Relaxed structures: In2GaAs3

The amount of Ge in In2GaAs3 was varied, by putting it in place of one As atom (site 4 of 6) in cells of 36 and 12 atoms. In each cell the atoms and the lattice relaxed.

Ge substituting for As (site 4 of 6) in In2GaAs3 (P3m1), 5.56% Ge, relaxed in PBEsol (VASP):
{"group": "P31m", "cell": {"a": 7.25, "c": 20.821}, "sites": [["As", "1a", 0, 0, 0.1309], ["As", "1a", 0, 0, 0.7839], ["As", "2b", "1/3", "2/3", 0.1292], ["As", "2b", "1/3", "2/3", 0.4595], ["As", "2b", "1/3", "2/3", 0.7859], ["As", "3c", 0, 0.6642, 0.6124], ["As", "3c", 0, 0.6661, 0.3032], ["As", "3c", 0, 0.6678, 0.9574], ["Ga", "1a", 0, 0, 0.3414], ["Ga", "2b", "1/3", "2/3", 0.3405], ["Ga", "3c", 0, 0.6713, 0.4929], ["Ge", "1a", 0, 0, 0.4587], ["In", "1a", 0, 0, 0.0052], ["In", "1a", 0, 0, 0.6564], ["In", "2b", "1/3", "2/3", 0.0035], ["In", "2b", "1/3", "2/3", 0.659], ["In", "3c", 0, 0.6648, 0.1772], ["In", "3c", 0, 0.6682, 0.8308]]}

Ge substituting for As (site 4 of 6) in In2GaAs3 (P3m1), 16.7% Ge, relaxed in PBEsol (VASP):
12
Lattice="4.1908 0 0 -2.0954 -3.6293 0 0 0 -20.8738" pbc="T T T"
In 0 -2.42 -20.793
As 0 -2.42 -18.168
In 0 0 -17.196
As 0 0 -14.567
Ga 0 -2.42 -13.778
Ge 0 -2.42 -11.305
Ga 0 0 -10.568
As 0 0 -8.089
In 0 -2.42 -7.114
As 0 -2.42 -4.467
In 0 0 -3.517
As 0 0 -0.879
